CsRbAgP (P21/m)

This crystal was derived from CsRbAgSb (P21/m) by replacing Sb by P.

Method
Structure relaxed by HSE06 in the program VASP. Also run on that structure: rSCAN (VASP). Relaxed separately: r2SCAN (VASP) and the machine-learned potential MACE-MPA-0.

Computing times, on virtual CPUs of a shared Intel Xeon server
Method | k-points | One run
HSE06 (VASP) | 3×3×3 | 3.7 min on 12 CPUs
r2SCAN (VASP) | 4×4×4 | 5 min on 1 CPU
rSCAN (VASP) | 4×4×4 | 10 min on 1 CPU
TASK (VASP) | 4×4×4 | 4.3 min on 1 CPU
revM11 (VASP) | 2×2×2 | 5.8 min on 2 CPUs
MACE-MPA-0 | n/a | under 1 s on 1 CPU
One run is the wall time to compute the 8-atom cell from scratch, at fixed geometry with those k-points, plus any analysis of its bands, orbitals and charges, which differs between methods. Semilocal runs correct the energies, forces and stresses of HSE06 (VASP) for a coarse k-mesh, and a single run's time leaves them out.

The formation energy's elemental references include orthorhombic P. The HSE06 k-mesh is coarse, which can put its gap about 0.05 eV off.

Properties
Property | HSE06 | r2SCAN | MACE-MPA-0 | rSCAN
Band gap (eV) | 1.73 | 1.29 | n/a | 1.31
Formation energy (eV/atom) | −0.328 | −0.413 | −0.298 | n/a
Volume per atom (Å³) | 33.81 | 33.23 | 33.55 | n/a
Bulk modulus (GPa) | n/a | n/a | 20 | n/a
Harmonic-mean hole mass (m_e) | 1.58 | 1.55 | n/a | 1.54

In HSE06 the gap is direct; the valence edge is mainly P p and Ag d. revM11 typically makes a semiconductor's gap 4.3 eV too wide. The hybrid revM11 in the program VASP disagrees on the band gap, giving 5.92 eV.

Stability
At 0 K, MACE-MPA-0 finds no imaginary vibration in a supercell of 64 atoms.

Structure
{"space_group": "P21/m (No. 11)", "abc_angstrom": [6.585, 6.302, 6.802], "angles": [90, 106.63, 90], "sites": [["Rb", "2e", 0.1904, 0.25, 0.5163], ["Ag", "2a", 0, 0, 0], ["P", "2e", 0.221, 0.75, 0.2471], ["Cs", "2e", 0.5397, 0.25, 0.1867]]}